Trigonal CdSnSb2 from first principles

The starting structure is that of InN (P6_3mc), with N replaced by Sb and In replaced by equal parts of Cd and Sn in one ordered arrangement.

Method
Structure relaxed by PBEsol in the program VASP. Relaxed separately: the machine-learned potential PET-OMat-S.

Computing times, on virtual CPUs of a shared server
Method | k-points | One run
PBEsol (VASP) | 9×9×5 | 52 s on 1 CPU
PET-OMat-S | n/a | under 1 s on 1 CPU
One run is the wall time to compute the 4-atom cell from scratch, at fixed geometry with those k-points, plus any analysis of its bands, orbitals and charges, which differs between methods.

The density of states is a broadened average over interpolated bands, and can be 20% or more from the value at the Fermi level itself. The Fermi velocity is from interpolated bands, which at times puts it 10 to 20% too low.

Properties
Property | PBEsol | PET-OMat-S
Formation energy (eV/atom) | 0.061 | 0.006
Volume per atom (Å³) | 34.40 | 36.49
Bulk modulus (GPa) | 41 | 35
Density of states at E_F (states/eV per atom) | 0.27 | n/a
Shear modulus (GPa) | 11 | 12
Debye temperature from elasticity (K) | 143 | 152
Highest phonon at Γ (cm⁻¹) | 182 | 173
Mean Fermi velocity (10⁵ m/s) | 3.6 | n/a

It has no band gap in PBEsol.

Stability
At 0 K, PBEsol finds no imaginary vibration at the zone centre. In PBEsol it is unstable against its elements.

Structure
{"space_group": "P3m1 (No. 156)", "abc_angstrom": [4.605, 4.605, 7.494], "angles": [90, 90, 120], "sites": [["Cd", "1b", 0.3333, 0.6667, 0.4778], ["Sn", "1a", 0, 0, 0.0229], ["Sb", "1b", 0.3333, 0.6667, 0.8636], ["Sb", "1a", 0, 0, 0.3958]]}